BiSb3As4Se4 (Cm)

This crystal was modelled from BiAsSe (C2/m) by replacing 75% of the Bi by Sb in an ordered pattern.

Method
We optimised the atoms and lattice with plane-wave r2SCAN+D3(BJ) in VASP, keeping the symmetry.

Computing times, on virtual CPUs of a shared Intel Xeon server
Method | k-points | One run
r2SCAN+D3(BJ) (VASP) | 5×5×5 | not given
r2SCAN+D3(BJ) (GPAW) | 5×5×5 | 20 min on 8 CPUs
r2SCAN0 (VASP) | 3×3×3 | not given
HSE06+D3(BJ) (VASP) | 3×3×3 | not given
One run is the wall time to compute the 12-atom cell from scratch, at fixed geometry with those k-points, plus any analysis of its bands, orbitals and charges, which differs between methods.

A machine-learned potential finds that this structure, once disturbed, distorts and gains at least 9 meV per atom.

Structure
The crystal is monoclinic (Cm). Its primitive cell in extended XYZ format, in Å:
12
Lattice="0 5.5948 0 -5.761 0 -0.0373 2.8903 -2.7974 10.004" pbc="T T T"
As -4.575 0 0.165
As -1.682 2.797 0.188
As -1.21 0 9.787
As 1.65 2.797 9.884
Se 1.41 0 6.504
Se -1.351 2.797 6.546
Se -1.412 0 3.411
Se -4.293 2.797 3.383
Sb -4.594 0 2.872
Sb -1.714 2.797 2.892
Sb -1.153 0 7.068
Bi 1.698 2.797 7.102

Bi has 1 As at 2.78 and 4 Se at 2.76 to 3.10 Å; Sb has 1 As at 2.70 to 2.72 and 4 Se at 2.62 to 3.25 Å.

Properties
Property | r2SCAN+D3(BJ)
Formation energy (eV/atom) | −0.109
Volume per atom (Å³) | 26.82

It has no band gap in r2SCAN+D3(BJ).